Crystal record: CrIr3B4 (P63/m)

The starting structure is that of HfIr3B4 (P63/m), with Hf replaced by Cr.

Method
VASP relaxed the atoms and the lattice in PBE, with PBE PAW potentials (B, Cr_pv, Ir), a 520 eV cutoff, Gaussian smearing of 0.1 eV and 4×4×8 k-points along the computed cell's own vectors. The spins are collinear and spin–orbit coupling is left out, so no moment has an orbital part. An atom's moment is the part within a sphere round it, so the atoms' moments needn't add up to the cell's. In a test, such moments on V to Ni lay typically 0.2 to 0.4 μB from measured ordered moments. In a test, a search of spin orders like the one below ended with antiparallel spins for three in four known antiferromagnets, and with parallel ones for seven in eight ferromagnets.

Computing times, on virtual CPUs of a shared server
Method | k-points | Work | Runs | Total CPU time
PBE (VASP) | 4×4×8 | 1 cell of 16 atoms, relaxed | 5 | 22 min
A total includes any relaxation, mostly from another method's geometry, and further runs for band edges, spin states, other properties or references, whose cells and meshes can differ.

The PBE formation energy is against the pure elements, each relaxed by the same method, and has no fitted corrections. In a test on known compounds, such values lay typically 0.05 eV per atom from measured enthalpies, and over 0.18 in one case of ten. It doesn't show whether the crystal is stable against other compounds.

Results
Property | Method and value
Net spin moment of the 16-atom cell | PBE gives 6.18 μB
Formation energy | PBE gives −0.197 eV/atom
Volume | PBE gives 10.48 Å³ per atom

In PBE the state given has parallel spins, and no gap or one of under 0.1 eV. Its spins started with sizes of 3 μB on Cr. The crystal was first relaxed from a start with parallel spins, and one other pattern of signs was then tried at that geometry. The first state is the one given. The other had antiparallel spins that cancel, and lay 14 meV per atom of Cr above it. An order that wasn't tried may lie lower. The relaxation kept the symmetry of the atoms and their starting spins. Any distortions of under 0.02 Å were then averaged out.

Structure
The crystal is hexagonal, P63/m (No. 176), with a = 7.492 Å, c = 3.450 Å. These and the sites are of the conventional cell, and the computed one has 16 atoms.

Element | Site | Position | Spin moment in PBE (μB)
B | 2b | 0, 0, 0 | 0.00
B | 6h | 0.0406, 0.5871, 1/4 | −0.03
Cr | 2d | 2/3, 1/3, 1/4 | 2.86
Ir | 6h | 0.0886, 0.3323, 1/4 | 0.06